Relaxed structures: KNi2PBr

In KNi2PBr at 2 GPa, every Ni atom was replaced by Fe or Cu. Each began in the structure of KNi2PBr, and the atoms and the lattice relaxed at 2 GPa within its symmetry.

KNi2PBr (I4mm), at 2 GPa, relaxed in LAK (VASP):
{"group": "I4mm", "cell": {"a": 3.653, "c": 14.982}, "sites": [["Br", "2a", 0, 0, 0.3788], ["K", "2a", 0, 0, 0.0109], ["Ni", "4b", 0, 0.5, 0.2304], ["P", "2a", 0, 0, 0.6494]]}

KFe2PBr (I4mm), at 2 GPa, spin-polarized, relaxed in PBE (VASP):
{"group": "I4mm", "cell": {"a": 3.614, "c": 15.106}, "sites": [["Br", "2a", 0, 0, 0.3677], ["Fe", "4b", 0, 0.5, 0.2368], ["K", "2a", 0, 0, 0.0152], ["P", "2a", 0, 0, 0.6434]]}

KFe2PBr (I4mm), at 2 GPa, spin-polarized, relaxed in LAK (VASP):
{"group": "I4mm", "cell": {"a": 3.729, "c": 14.94}, "sites": [["Br", "2a", 0, 0, 0.3755], ["Fe", "4b", 0, 0.5, 0.2354], ["K", "2a", 0, 0, 0.013], ["P", "2a", 0, 0, 0.6408]]}

KCu2PBr (I4mm), at 2 GPa, relaxed in PBE (VASP) (doubtful):
{"group": "I4mm", "cell": {"a": 3.809, "c": 14.568}, "sites": [["Br", "2a", 0, 0, 0.3773], ["Cu", "4b", 0, 0.5, 0.2314], ["K", "2a", 0, 0, 0.0115], ["P", "2a", 0, 0, 0.6485]]}

KCu2PBr (I4mm), at 2 GPa, relaxed in LAK (VASP):
{"group": "I4mm", "cell": {"a": 3.839, "c": 14.607}, "sites": [["Br", "2a", 0, 0, 0.381], ["Cu", "4b", 0, 0.5, 0.2304], ["K", "2a", 0, 0, 0.009], ["P", "2a", 0, 0, 0.6492]]}
